Computed properties of Ba5TaNb3O15 (P3m1)

This crystal was modelled from Ba5Ta4O15 (P-3m1) by replacing 75% of the Ta by Nb in an ordered pattern.

How was it computed?
We optimised the atoms and lattice with plane-wave r2SCAN in VASP, keeping the symmetry. We then ran the hybrid HSE06 (VASP) on the result.

Computing times, on virtual CPUs of a shared AMD EPYC server
Method | k-points | One run
r2SCAN (VASP) | 5×5×2 | 4.4 min on 16 CPUs
HSE06 (VASP) | 3×3×1 | 11 min on 16 CPUs
One run is the wall time to compute the 24-atom cell from scratch, at fixed geometry with those k-points, plus any analysis of its bands, orbitals and charges, which differs between methods.

Where are the atoms?
data_Ba5TaNb3O15
_symmetry_space_group_name_H-M 'P3m1'
_symmetry_Int_Tables_number 156
_cell_length_a 5.811
_cell_length_b 5.811
_cell_length_c 11.821
_cell_angle_alpha 90
_cell_angle_beta 90
_cell_angle_gamma 120
loop_
_atom_site_label
_atom_site_fract_x
_atom_site_fract_y
_atom_site_fract_z
O1 0.0012 0.5006 0.9999
O2 0.1635 0.327 0.387
O3 0.3267 0.1633 0.6126
O4 0.1694 0.3388 0.8079
O5 0.3395 0.1697 0.1916
Ba1 0 0 0.9994
Ba2 0.3333 0.6667 0.2092
Ba3 0.6667 0.3333 0.7904
Ba4 0.3333 0.6667 0.5715
Ba5 0.6667 0.3333 0.4304
Nb1 0 0 0.3169
Nb2 0 0 0.6836
Ta1 0.3333 0.6667 0.8959
Nb3 0.6667 0.3333 0.1054

What does the calculation predict?
Property | r2SCAN | HSE06
Band gap (eV) | 3.37 | 4.32
Formation energy (eV/atom) | −3.291 | n/a
Volume per atom (Å³) | 14.40 | n/a
Harmonic-mean electron mass (m_e) | 1.020 | n/a

In r2SCAN the gap is nearly direct; the valence edge is mainly O p; the conduction edge is mainly Nb d and Ta d.

What has been measured?
The measured lattice constant a is 5.79575 Å at 298 K (Hojamberdiev et al., 2016; the middle of 3 reports; on samples of about this composition whose sites are disordered), while r2SCAN gives 5.811 Å for the parent's cell size. The measured lattice constant c is 11.7965 Å at 298 K (Hojamberdiev et al., 2016; the middle of 3 reports; on samples of about this composition whose sites are disordered), while r2SCAN gives 11.821 Å for the parent's cell size.

What is known of its stability?
At 0 K, the machine-learned potential MACE-MPA-0 finds no imaginary vibration at the zone centre. Its r2SCAN energy of mixing from Ba5Ta4O15 and Ba5Nb4O15 in the P-3m1 structure is −4 meV/atom.